Relaxed structures: Hf3Ti2N5

Films of Hf3Ti2N5 were cut with (001) or (110) faces. Each has the bulk's composition, and bare surfaces. Indices refer to the conventional cell of the ordered crystal (I4/mmm). On the cubic axes of the simpler crystal in which Ti and Hf aren't told apart, (001) is of the type {100} and (110) is of the type {100}. The in-plane lattice was held at the bulk's, and all atoms relaxed.

Hf3Ti2N5 (I4/mmm), relaxed in r2SCAN+SOC:
{"group": "I4/mmm", "cell": {"a": 3.127, "c": 22.246}, "sites": [["Hf", "2a", 0, 0, 0], ["Hf", "4e", 0, 0, 0.1957], ["N", "2b", 0, 0, 0.5], ["N", "4e", 0, 0, 0.0985], ["N", "4e", 0, 0, 0.3002], ["Ti", "4e", 0, 0, 0.4003]]}

The (001) surface of Hf3Ti2N5 (I4/mmm), 11.0 Å film, relaxed in r2SCAN:
10
Lattice="3.1276 0 0 0 3.1276 0 0 0 21.7729" pbc="T T F"
N 0 0 6.413
Hf 1.564 1.564 6.607
Ti 0 0 8.69
N 1.564 1.564 8.689
N 0 0 10.886
Hf 1.564 1.564 10.886
Ti 0 0 13.083
N 1.564 1.564 13.084
Hf 1.564 1.564 15.166
N 0 0 15.36

The (001) surface of Hf3Ti2N5 (I4/mmm), 11.0 Å film, relaxed in PBEsol:
10
Lattice="3.1116 0 0 0 3.1116 0 0 0 21.7729" pbc="T T F"
N 0 0 6.448
Hf 1.556 1.556 6.633
Ti 0 0 8.715
N 1.556 1.556 8.701
N 0 0 10.886
Hf 1.556 1.556 10.886
Ti 0 0 13.058
N 1.556 1.556 13.072
Hf 1.556 1.556 15.14
N 0 0 15.325

The (001) surface of Hf3Ti2N5 (I4/mmm), 11.0 Å film, relaxed in r2SCAN+SOC:
10
Lattice="3.1268 0 0 0 3.1268 0 0 0 21.7729" pbc="T T F"
N 0 0 6.416
Hf 1.563 1.563 6.609
Ti 0 0 8.691
N 1.563 1.563 8.69
N 0 0 10.886
Hf 1.563 1.563 10.886
Ti 0 0 13.082
N 1.563 1.563 13.083
Hf 1.563 1.563 15.164
N 0 0 15.357

The (110) surface of Hf3Ti2N5 (I4/mmm), 8.8 Å film, relaxed in r2SCAN:
40
Lattice="11.3433 0.0106 0 -0.8664 4.3375 0 0 0 19.6062" pbc="T T F"
N 4.342 0.867 6.422
N 6.134 3.481 6.422
N 0 0 6.454
Hf 6.624 1.323 6.547
N 8.747 1.747 6.51
N 1.73 2.601 6.51
Hf 3.853 3.025 6.547
Hf -0.433 2.169 6.57
Ti 2.149 0.429 6.706
Ti 8.328 3.919 6.706
N 6.548 1.308 8.617
N -0.433 2.169 8.634
N 3.928 3.04 8.617
Hf 0 0 8.728
N 2.146 0.429 8.695
Hf 4.286 0.856 8.733
Hf 6.191 3.492 8.733
N 8.331 3.919 8.695
Ti 8.706 1.739 8.805
Ti 1.771 2.609 8.805
Ti 2.204 0.44 10.801
Ti 8.273 3.908 10.801
Hf 6.624 1.323 10.874
N 8.764 1.751 10.911
Hf -0.433 2.169 10.878
N 1.713 2.597 10.911
Hf 3.853 3.025 10.874
N 0 0 10.972
N 4.362 0.871 10.989
N 6.115 3.477 10.989
Ti 8.761 1.75 12.9
Ti 1.716 2.598 12.9
Hf 0 0 13.036
N 2.163 0.432 13.096
Hf 4.286 0.856 13.059
Hf 6.191 3.492 13.059
N 8.314 3.916 13.096
N 6.568 1.312 13.185
N -0.433 2.169 13.152
N 3.909 3.036 13.185

The (110) surface of Hf3Ti2N5 (I4/mmm), 8.8 Å film, relaxed in PBEsol:
40
Lattice="11.2574 0.005 0 -0.862 4.3152 0 0 0 19.6062" pbc="T T F"
N 4.297 0.858 6.429
N 6.098 3.462 6.429
N 0 0 6.462
N 8.679 1.734 6.534
N 1.717 2.587 6.534
Hf 6.563 1.311 6.565
Hf -0.431 2.158 6.588
Hf 3.832 3.009 6.565
Ti 2.133 0.426 6.724
Ti 8.263 3.894 6.724
N 6.515 1.301 8.635
N -0.431 2.158 8.646
N 3.881 3.019 8.635
Hf 0 0 8.733
N 2.138 0.427 8.715
Hf 4.266 0.852 8.732
Hf 6.129 3.468 8.732
N 8.257 3.893 8.715
Ti 8.647 1.727 8.795
Ti 1.748 2.593 8.795
Ti 2.179 0.435 10.811
Ti 8.216 3.885 10.811
Hf 6.56 1.31 10.874
N 8.688 1.735 10.892
Hf -0.431 2.158 10.873
N 1.707 2.585 10.892
Hf 3.835 3.01 10.874
N 0 0 10.96
N 4.312 0.861 10.971
N 6.084 3.459 10.971
Ti 8.694 1.737 12.883
Ti 1.702 2.584 12.883
Hf 0 0 13.018
Hf 4.263 0.852 13.042
Hf 6.132 3.469 13.042
N 2.148 0.429 13.072
N -0.431 2.158 13.145
N 8.248 3.891 13.072
N 6.529 1.304 13.177
N 3.866 3.016 13.177

The (110) surface of Hf3Ti2N5 (I4/mmm), 8.8 Å film, relaxed in r2SCAN+SOC:
40
Lattice="11.3399 0.0105 0 -0.8662 4.3363 0 0 0 19.6062" pbc="T T F"
N 4.341 0.867 6.424
N 6.132 3.48 6.424
N 0 0 6.457
Hf 6.622 1.323 6.547
N 8.744 1.747 6.508
N 1.729 2.6 6.508
Hf 3.851 3.024 6.547
Hf -0.433 2.168 6.571
Ti 2.148 0.429 6.706
Ti 8.325 3.918 6.706
N 6.546 1.308 8.617
N -0.433 2.168 8.634
N 3.928 3.039 8.617
Hf 0 0 8.73
N 2.145 0.428 8.694
Hf 4.285 0.856 8.733
Hf 6.188 3.491 8.733
N 8.329 3.918 8.694
Ti 8.703 1.739 8.805
Ti 1.77 2.608 8.805
Ti 2.203 0.44 10.801
Ti 8.27 3.907 10.801
Hf 6.621 1.323 10.873
N 8.762 1.75 10.913
Hf -0.433 2.168 10.877
N 1.712 2.597 10.913
Hf 3.852 3.024 10.873
N 0 0 10.972
N 4.361 0.871 10.99
N 6.113 3.476 10.99
Ti 8.759 1.75 12.9
Ti 1.715 2.597 12.9
Hf 0 0 13.035
N 2.162 0.432 13.098
Hf 4.284 0.856 13.059
N -0.433 2.168 13.149
Hf 6.189 3.491 13.059
N 8.311 3.915 13.098
N 6.565 1.311 13.182
N 3.908 3.035 13.182
